Relaxed structures: Ge3Si

Films of Ge3Si with (10-10) faces were cut to different thicknesses. Hydrogen caps every broken bond. The in-plane lattice was held at the bulk's, and all atoms relaxed.

Ge3Si (P63mc), relaxed in PBE (GPAW):
{"group": "P6_3mc", "cell": {"a": 4.012, "c": 13.166}, "sites": [["Ge", "2a", 0, 0, 0.0932], ["Ge", "2a", 0, 0, 0.4043], ["Ge", "2b", "1/3", "2/3", 0.1583], ["Si", "2b", "1/3", "2/3", 0.3442]]}

Ge3Si (P63mc), relaxed in LDA (CP2K):
{"group": "P6_3mc", "cell": {"a": 3.905, "c": 12.823}, "sites": [["Ge", "2a", 0, 0, 0.0931], ["Ge", "2a", 0, 0, 0.4048], ["Ge", "2b", "1/3", "2/3", 0.1578], ["Si", "2b", "1/3", "2/3", 0.3442]]}

The (10-10) surface of Ge3Si (P63mc), 3.5 Å film, hydrogen-capped, relaxed in PBE (GPAW):
16
Lattice="4.0119 0 0 0 13.1657 0 0 0 18.2428" pbc="T T F"
H 0 5.019 6.533
H 0 1.59 6.569
H 2.006 8.325 7.717
H 2.006 11.423 7.664
Si 0 2.072 7.994
Ge 0 4.493 8.007
Ge 2.006 1.236 9.047
Ge 2.006 5.368 9.106
Ge 2.006 11.951 9.137
Ge 2.006 7.819 9.196
Si 0 8.655 10.248
Ge 0 11.076 10.236
H 2.006 1.743 10.526
H 2.006 4.84 10.579
H 0 8.172 11.673
H 0 11.602 11.71

The (10-10) surface of Ge3Si (P63mc), 3.5 Å film, hydrogen-capped, relaxed in LDA (CP2K):
16
Lattice="3.905 0 0 0 12.8255 0 0 0 18.2428" pbc="T T F"
H 0 1.529 6.639
H 0 4.903 6.619
H 1.952 8.094 7.718
H 1.952 11.14 7.684
Si 0 2.021 8.047
Ge 0 4.389 8.047
Ge 1.952 1.201 9.085
Ge 1.952 5.228 9.126
Ge 1.952 11.641 9.117
Ge 1.952 7.614 9.158
Si 0 8.434 10.196
Ge 0 10.802 10.196
H 1.952 1.681 10.525
H 1.952 4.727 10.559
H 0 7.941 11.604
H 0 11.315 11.623

The (10-10) surface of Ge3Si (P63mc), 7.0 Å film, hydrogen-capped, relaxed in PBE (GPAW):
24
Lattice="4.0119 0 0 0 13.1657 0 0 0 21.7178" pbc="T T F"
H 0 4.989 6.506
H 0 1.542 6.634
H 2.006 11.475 7.647
H 2.006 8.341 7.706
Si 0 2.065 8.046
Ge 0 4.491 7.994
Ge 2.006 5.357 9.129
Ge 2.006 11.955 9.141
Ge 2.006 1.262 9.151
Ge 2.006 7.827 9.188
Si 0 8.639 10.284
Ge 0 11.08 10.272
Si 2.006 2.056 11.434
Ge 2.006 4.497 11.446
Ge 0 1.244 12.53
Ge 0 5.372 12.576
Ge 0 7.844 12.567
Ge 0 11.94 12.589
Si 2.006 8.648 13.672
Ge 2.006 11.074 13.724
H 0 1.758 14.012
H 0 4.893 14.07
H 2.006 8.125 15.084
H 2.006 11.572 15.211

The (10-10) surface of Ge3Si (P63mc), 7.0 Å film, hydrogen-capped, relaxed in LDA (CP2K):
24
Lattice="3.905 0 0 0 12.8255 0 0 0 21.7178" pbc="T T F"
H 0 4.869 6.631
H 0 1.502 6.712
H 1.952 11.152 7.743
H 1.952 8.136 7.783
Si 0 2.011 8.116
Ge 0 4.386 8.072
Ge 1.952 1.213 9.195
Ge 1.952 5.227 9.175
Ge 1.952 7.629 9.218
Ge 1.952 11.636 9.186
Si 0 8.417 10.3
Ge 0 10.803 10.295
Si 1.952 2.005 11.418
Ge 1.952 4.39 11.423
Ge 0 1.216 12.5
Ge 0 5.223 12.532
Ge 0 7.626 12.523
Ge 0 11.639 12.543
Si 1.952 8.424 13.602
Ge 1.952 10.798 13.646
H 0 1.723 13.935
H 0 4.739 13.975
H 1.952 7.915 15.006
H 1.952 11.282 15.087

The (10-10) surface of Ge3Si (P63mc), 10.4 Å film, hydrogen-capped, relaxed in PBE (GPAW):
32
Lattice="4.0119 0 0 0 13.1657 0 0 0 25.1929" pbc="T T F"
H 0 4.97 6.488
H 0 1.525 6.655
H 2.006 11.493 7.637
H 2.006 8.362 7.73
Ge 0 4.488 7.981
Si 0 2.063 8.063
Ge 2.006 5.358 9.113
Ge 2.006 11.956 9.137
Ge 2.006 1.261 9.172
Ge 2.006 7.826 9.205
Si 0 8.635 10.305
Ge 0 11.077 10.264
Ge 2.006 4.503 11.436
Si 2.006 2.056 11.459
Ge 0 1.262 12.594
Ge 0 5.356 12.607
Ge 0 7.844 12.599
Ge 0 11.939 12.586
Si 2.006 8.639 13.734
Ge 2.006 11.085 13.757
Si 0 2.053 14.888
Ge 0 4.494 14.929
Ge 2.006 1.243 15.988
Ge 2.006 7.844 16.021
Ge 2.006 5.373 16.056
Ge 2.006 11.94 16.079
Si 0 8.646 17.13
Ge 0 11.071 17.212
H 2.006 1.779 17.463
H 2.006 4.91 17.556
H 0 8.108 18.537
H 0 11.553 18.705

The (10-10) surface of Ge3Si (P63mc), 10.4 Å film, hydrogen-capped, relaxed in LDA (CP2K):
32
Lattice="3.905 0 0 0 12.8255 0 0 0 25.1929" pbc="T T F"
H 0 4.857 6.666
H 0 1.488 6.775
H 1.952 8.148 7.849
H 1.952 11.168 7.781
Ge 0 4.383 8.11
Si 0 2.01 8.175
Ge 1.952 5.224 9.213
Ge 1.952 11.638 9.228
Ge 1.952 1.215 9.257
Ge 1.952 7.625 9.279
Ge 0 10.799 10.334
Si 0 8.414 10.362
Si 1.952 2.002 11.487
Ge 1.952 4.393 11.468
Ge 0 1.222 12.597
Ge 0 5.22 12.604
Ge 0 7.635 12.596
Ge 0 11.632 12.589
Si 1.952 8.415 13.706
Ge 1.952 10.806 13.725
Si 0 2.002 14.831
Ge 0 4.387 14.859
Ge 1.952 1.213 15.914
Ge 1.952 7.628 15.936
Ge 1.952 5.225 15.964
Ge 1.952 11.637 15.98
Si 0 8.422 17.018
Ge 0 10.796 17.083
H 1.952 1.735 17.344
H 1.952 4.756 17.412
H 0 7.901 18.418
H 0 11.269 18.527

The (10-10) surface of Ge3Si (P63mc), 13.9 Å film, hydrogen-capped, relaxed in PBE (GPAW):
40
Lattice="4.0119 0 0 0 13.1657 0 0 0 28.6679" pbc="T T F"
H 0 4.96 6.479
H 0 1.515 6.67
H 2.006 11.504 7.629
H 2.006 8.373 7.746
Ge 0 4.487 7.975
Si 0 2.062 8.074
Ge 2.006 5.357 9.106
Ge 2.006 11.956 9.132
Ge 2.006 1.261 9.185
Ge 2.006 7.825 9.217
Si 0 8.635 10.319
Ge 0 11.077 10.258
Ge 2.006 4.501 11.429
Si 2.006 2.055 11.473
Ge 0 1.261 12.612
Ge 0 5.357 12.596
Ge 0 7.843 12.615
Ge 0 11.939 12.58
Ge 2.006 11.082 13.747
Si 2.006 8.635 13.755
Si 0 2.052 14.913
Ge 0 4.5 14.921
Ge 2.006 1.26 16.053
Ge 2.006 5.356 16.088
Ge 2.006 7.844 16.056
Ge 2.006 11.94 16.072
Si 0 8.638 17.195
Ge 0 11.084 17.239
Si 2.006 2.053 18.349
Ge 2.006 4.494 18.41
Ge 0 1.242 19.451
Ge 0 5.373 19.536
Ge 0 7.844 19.483
Ge 0 11.94 19.562
Si 2.006 8.645 20.594
Ge 2.006 11.07 20.693
H 0 1.79 20.922
H 0 4.921 21.039
H 2.006 8.098 21.998
H 2.006 11.542 22.189

The (10-10) surface of Ge3Si (P63mc), 13.9 Å film, hydrogen-capped, relaxed in LDA (CP2K):
40
Lattice="3.905 0 0 0 12.8255 0 0 0 28.6679" pbc="T T F"
H 0 4.849 6.706
H 0 1.48 6.833
H 1.952 11.176 7.823
H 1.952 8.157 7.909
Si 0 2.009 8.23
Ge 0 4.382 8.153
Ge 1.952 1.214 9.314
Ge 1.952 5.224 9.254
Ge 1.952 7.625 9.336
Ge 1.952 11.638 9.273
Si 0 8.414 10.42
Ge 0 10.799 10.377
Si 1.952 2.002 11.544
Ge 1.952 4.393 11.509
Ge 0 5.218 12.643
Ge 0 11.633 12.633
Ge 0 1.223 12.657
Ge 0 7.632 12.656
Si 1.952 8.412 13.768
Ge 1.952 10.803 13.764
Si 0 1.999 14.9
Ge 0 4.39 14.904
Ge 1.952 1.22 16.012
Ge 1.952 5.221 16.035
Ge 1.952 7.636 16.011
Ge 1.952 11.631 16.024
Si 0 8.415 17.124
Ge 0 10.805 17.159
Si 1.952 2.001 18.247
Ge 1.952 4.386 18.29
Ge 0 1.212 19.332
Ge 0 5.225 19.395
Ge 0 7.627 19.354
Ge 0 11.637 19.414
Si 1.952 8.422 20.437
Ge 1.952 10.795 20.515
H 0 1.745 20.759
H 0 4.763 20.845
H 1.952 7.893 21.835
H 1.952 11.261 21.962
